Trigonal AlGaI6O18 from first principles

AlGaI6O18 was modelled from AlI3O9 (P63) by replacing 50% of the Al by Ga in an ordered pattern.

Method
r2SCAN: meta-GGA DFT (our DFT code), gave the structure
HSE06@PBE: hybrid DFT (GPAW), at the r2SCAN geometry
PBEsol: plane-wave DFT (our DFT code), relaxed for itself

Computing times, on virtual CPUs of a shared Intel Xeon (Granite Rapids) server
Method | k-points | One run
r2SCAN (our DFT code) | 3×3×4 | 2.3 min on 2 CPUs
r2SCAN (VASP) | 3×3×4 | not given
PBEsol (our DFT code) | 3×3×4 | 2.8 min on 1 CPU
r2SCAN+D3(BJ)-ATM (our DFT code) | 3×3×4 | 2.3 min on 1 CPU
HSE06@PBE (GPAW) | 2×2×3 | not given
One run is the wall time to compute the 26-atom cell from scratch, at fixed geometry with those k-points, plus any analysis of its bands, orbitals and charges, which differs between methods.

Spin-orbit coupling is left out of the properties listed below, though the crystal holds I. The formation energy's elemental references include the I2 molecule.

Structure
{"space_group": "P3 (No. 143)", "abc_angstrom": [9.062, 9.062, 5.299], "angles": [90, 90, 120], "sites": [["O", "3d", 0.574, 0.1248, 0.3751], ["O", "3d", 0.4781, 0.1894, 0.8147], ["O", "3d", 0.2875, 0.4831, 0.3007], ["O", "3d", 0.1337, 0.5497, 0.8764], ["O", "3d", 0.0493, 0.2171, 0.976], ["O", "3d", 0.2197, 0.1763, 0.4772], ["Ga", "1c", 0.6667, 0.3333, 0.5852], ["Al", "1b", 0.3333, 0.6667, 0.0816], ["I", "3d", 0.0254, 0.3361, 0.7264], ["I", "3d", 0.3368, 0.3158, 0.2236]]}

Properties
Band gap (eV): r2SCAN gives 3.97, HSE06@PBE gives 4.91, PBEsol gives 3.12
Formation energy (eV/atom): r2SCAN gives −0.799, PBEsol gives −0.847
Volume per atom (Å³): r2SCAN gives 14.49, PBEsol gives 13.99
Mean static permittivity: PBEsol gives 10.0

In r2SCAN the gap is indirect; the valence edge is mainly O p; the conduction edge is mainly I p and O p. In VASP, r2SCAN gives a formation energy of −0.872 eV/atom.

Stability
At 0 K, PBEsol finds no imaginary vibration at the zone centre.